Computed properties of In3As2Sb (P2/m)

The starting structure is that of InAs (Fm-3m), with 1/3 of the As replaced by Sb in one ordered arrangement.

The geometry is from r2SCAN (VASP, 450 eV cutoff) under symmetry constraints. Single-point runs followed with all-electron LDA (VWN) (FLEUR). Values from PBEsol (VASP) and the machine-learned potential PET-MAD-S 1.6 follow a separate relaxation.

Computing times, on virtual CPUs of a shared Intel Xeon server
Method | k-points | One run
r2SCAN (VASP) | 5×8×3 | not given
r2SCAN (GPAW) | 5×8×3 | 5.4 min on 8 CPUs
PBEsol (VASP) | 5×8×3 | not given
LDA (VWN) (FLEUR) | 5×8×3 | not given
r2SCAN+D3(BJ) (VASP) | 5×8×3 | not given
PET-MAD-S 1.6 | n/a | under 1 s on 1 CPU
One run is the wall time to compute the 12-atom cell from scratch, at fixed geometry with those k-points, plus any analysis of its bands, orbitals and charges, which differs between methods.

A machine-learned potential finds that this structure, once disturbed, distorts and gains at least 58 meV per atom. The density of states is a broadened average over interpolated bands, and can be 20% or more from the value at the Fermi level itself.

The crystal is monoclinic (P2/m). Its primitive cell in extended XYZ format, in Å:
12
Lattice="7.0645 0 -0.0258 0 4.1277 0 -0.0378 0 10.2215" pbc="T T T"
As 4.643 0 6.863
As 0 0 0
As 2.384 0 3.333
As 3.532 2.064 -0.013
In 2.4 0 8.655
In 4.626 0 1.541
In -0.019 0 5.111
In 5.757 2.064 8.556
In 1.269 2.064 1.639
In 3.513 2.064 5.098
Sb 1.153 2.064 6.823
Sb 5.874 2.064 3.372

Formation energy (eV/atom): r2SCAN gives −0.095, PBEsol gives −0.018, PET-MAD-S 1.6 gives −0.091
Volume per atom (Å³): r2SCAN gives 24.84, PBEsol gives 24.30, PET-MAD-S 1.6 gives 24.74
Bulk modulus (GPa): PET-MAD-S 1.6 gives 59
Density of states within 0.4 eV of E_F (states/eV per atom): r2SCAN gives 0.48, PBEsol gives 0.51, LDA (VWN) gives 0.53

It has no band gap in r2SCAN, and the states at the Fermi level are mainly As p and Sb p.

At 0 K, PET-MAD-S 1.6 finds a vibration that is very soft or unstable.